Crystal record: Ag2HgGeO4 (Aem2)

Ag2HgGeO4 was built from Ag2HgGeO4 (Fmm2) by rearranging the Ag and Hg atoms into a pattern of space group Aem2.

Our DFT code relaxed the cell in r2SCAN, with our DFT code's soft PAW datasets, plane waves to 500 eV, Gaussian smearing of 0.1 eV. That geometry also served for the hybrid HSE06 (our DFT code). A copy was also relaxed with PBEsol (our DFT code).

Computing times, on virtual CPUs of a shared AMD EPYC server
Method | k-points | One run
r2SCAN (our DFT code) | 6×6×5 | 3.3 min on 1 CPU
r2SCAN (VASP) | 6×6×5 | not given
PBEsol (our DFT code) | 6×6×5 | 2.2 min on 1 CPU
r2SCAN (our DFT code, second run) | 6×6×5 | 2.5 min on 4 CPUs
HSE06 (our DFT code) | 3×3×3 | 88 s on 2 CPUs
One run is the wall time to compute the 16-atom cell from scratch, at fixed geometry with those k-points, plus any analysis of its bands, orbitals and charges, which differs between methods.

The cell's proportions changed by 22% as it relaxed. Spin-orbit coupling is left out of the properties listed below, though the crystal holds Hg.

The crystal is orthorhombic (Aem2). Its primitive cell in fractional coordinates:
a, b, c = 5.895, 5.895, 7.313 Å; α, β, γ = 90°, 90°, 106.47°
O 0.9363 0.65 0.4837
O 0.4363 0.15 0.0163
O 0.35 0.0637 0.4837
O 0.85 0.5637 0.0163
O 0.8428 0.1572 0.234
O 0.3648 0.6352 0.6621
O 0.8648 0.1352 0.8379
O 0.3428 0.6572 0.266
Ge 0.248 0.752 0.4777
Ge 0.748 0.252 0.0223
Ag 0.2602 0.2398 0.75
Ag 0.7602 0.7398 0.75
Ag 0.7552 0.2448 0.5601
Ag 0.2552 0.7448 0.9399
Hg 0.7444 0.7556 0.25
Hg 0.2444 0.2556 0.25

Property | r2SCAN | HSE06 | PBEsol
Band gap (eV) | 0.00 | 0.58 | 0.00
Formation energy (eV/atom) | −0.777 | n/a | −0.673
Volume per atom (Å³) | 15.23 | n/a | 14.95

It has no band gap in r2SCAN.

At 0 K, PBEsol finds it unstable, with imaginary vibration at the zone centre (down to 30i cm⁻¹). In r2SCAN another ordering, of space group C2, lies 14 meV/atom lower.